Relaxed structures: HgSe

In HgSe, a fraction x of the Hg atoms was replaced by Zn. Every composition used one cell of 12 atoms with 6 of these sites, and the atoms and the lattice relaxed.

HgSe (C2), relaxed in rev-vdW-DF2 (VASP) (doubtful):
{"group": "C2", "cell": {"a": 7.479, "b": 4.318, "c": 9.833, "beta": 90.02}, "sites": [["Hg", "2a", 0, 0.6805, 0], ["Hg", "4c", 0.1594, 0.1595, 0.6667], ["Se", "2b", 0, 0.5266, 0.5], ["Se", "4c", 0.2368, 0.237, 0.1666]]}

ZnHg2Se3 (P1), relaxed in r2SCAN+D3(BJ) (VASP):
12
Lattice="-4.2086 -0.0786 0.102 0.1363 7.2055 -0.1127 2.2696 -3.4149 -9.5562" pbc="T T T"
Se 0.259 3.756 -8.22
Se -2.143 0.212 -7.985
Hg -0.581 1.389 -6.382
Hg -2.399 4.654 -6.4
Se 1.147 2.135 -4.692
Se -0.914 -1.678 -4.584
Zn -0.149 3.72 -3.178
Hg -2.678 -0.025 -3.076
Se -0.913 1.909 -1.734
Se -3.098 5.301 -1.489
Zn -0.829 5.595 -0.078
Hg -2.822 2.281 -0.032

Zn2HgSe3 (P1), relaxed in rev-vdW-DF2 (VASP) (doubtful):
12
Lattice="-4.0574 0.0689 -0.0273 -0.1195 7.2091 0.0336 2.026 -3.6832 -9.3251" pbc="T T T"
Hg -0.761 -1.356 -9.274
Zn 1.056 1.846 -9.248
Se -0.025 3.485 -7.777
Se -2.221 0.028 -7.604
Zn -1.008 1.733 -6.262
Zn 1.156 -2.161 -6.173
Se 0.957 1.918 -4.753
Se -1.014 5.351 -4.71
Zn -0.297 3.588 -3.158
Hg -2.731 0.036 -3.115
Se -0.913 1.754 -1.666
Se -3.109 5.234 -1.468

Zn2HgSe3 (P1), relaxed in r2SCAN+D3(BJ) (VASP):
12
Lattice="-4.0116 0.0668 -0.0226 -0.1159 7.1316 0.0386 2.0123 -3.6496 -9.2703" pbc="T T T"
Hg -0.77 -1.415 -9.195
Zn 1.015 1.777 -9.205
Se 0.02 3.434 -7.719
Se -2.173 0.033 -7.559
Zn -1.004 1.743 -6.213
Zn 1.129 -2.09 -6.147
Se 0.952 1.888 -4.717
Se -1 5.27 -4.683
Hg -2.675 0.036 -3.09
Zn -0.235 3.549 -3.137
Se -0.91 1.762 -1.649
Se -3.081 5.191 -1.451

Zn5HgSe6 (P1), relaxed in r2SCAN+D3(BJ) (VASP):
12
Lattice="-4.0136 0.0458 -0.0312 -0.0794 6.8718 -0.0222 1.9755 -3.4297 -9.167" pbc="T T T"
Hg 1.135 2.057 -9.154
Se -2.018 -0.033 -7.606
Se -0.279 3.511 -7.576
Zn 0.974 -1.743 -6.074
Zn -1.017 1.612 -6.092
Se -3.065 1.748 -4.622
Se -1.129 5.159 -4.63
Zn -2.082 0.026 -3.107
Zn -0.213 3.415 -3.14
Se -3.022 5.071 -1.752
Se -1.042 1.699 -1.543
Zn -2.995 1.865 -0.054

ZnSe (C2), relaxed in rev-vdW-DF2 (VASP):
{"group": "C2", "cell": {"a": 6.909, "b": 3.99, "c": 9.107, "beta": 90.0}, "sites": [["Se", "2b", 0, 0.5, 0.5], ["Se", "4c", 0.2499, 0.7501, 0.8333], ["Zn", "2a", 0, 0.4996, 0], ["Zn", "4c", 0.2499, 0.7501, 0.3333]]}
